Relaxed structures: SrS

Films of SrS with (001) faces were cut to different thicknesses. Each has the bulk's composition, and bare surfaces. The in-plane lattice was held at the bulk's, and all atoms relaxed.

SrS (Fm-3m), relaxed in LDA (GPAW):
{"group": "Fm-3m", "cell": {"a": 5.91}, "sites": [["S", "4b", 0, 0, 0.5], ["Sr", "4a", 0, 0, 0]]}

The (001) surface of SrS (Fm-3m), 8.9 Å film, relaxed in LDA (GPAW):
6
Lattice="4.1787 0 0 0 4.1787 0 0 0 18.9035" pbc="T T F"
S 0 0 6.499
Sr 2.089 2.089 6.548
Sr 0 0 9.452
S 2.089 2.089 9.452
S 0 0 12.404
Sr 2.089 2.089 12.355

The (001) surface of SrS (Fm-3m), 11.8 Å film, relaxed in LDA (GPAW):
8
Lattice="4.1787 0 0 0 4.1787 0 0 0 21.8552" pbc="T T F"
S 0 0 6.495
Sr 2.089 2.089 6.546
Sr 0 0 9.44
S 2.089 2.089 9.45
S 0 0 12.405
Sr 2.089 2.089 12.415
Sr 0 0 15.309
S 2.089 2.089 15.36

The (001) surface of SrS (Fm-3m), 14.8 Å film, relaxed in LDA (GPAW):
10
Lattice="4.1787 0 0 0 4.1787 0 0 0 24.8069" pbc="T T F"
S 0 0 6.492
Sr 2.089 2.089 6.542
Sr 0 0 9.438
S 2.089 2.089 9.446
S 0 0 12.403
Sr 2.089 2.089 12.403
Sr 0 0 15.369
S 2.089 2.089 15.361
S 0 0 18.315
Sr 2.089 2.089 18.265

The (001) surface of SrS (Fm-3m), 17.7 Å film, relaxed in LDA (GPAW):
12
Lattice="4.1787 0 0 0 4.1787 0 0 0 27.7587" pbc="T T F"
S 0 0 6.488
Sr 2.089 2.089 6.538
Sr 0 0 9.434
S 2.089 2.089 9.443
S 0 0 12.399
Sr 2.089 2.089 12.401
Sr 0 0 15.357
S 2.089 2.089 15.359
S 0 0 18.316
Sr 2.089 2.089 18.325
Sr 0 0 21.22
S 2.089 2.089 21.271
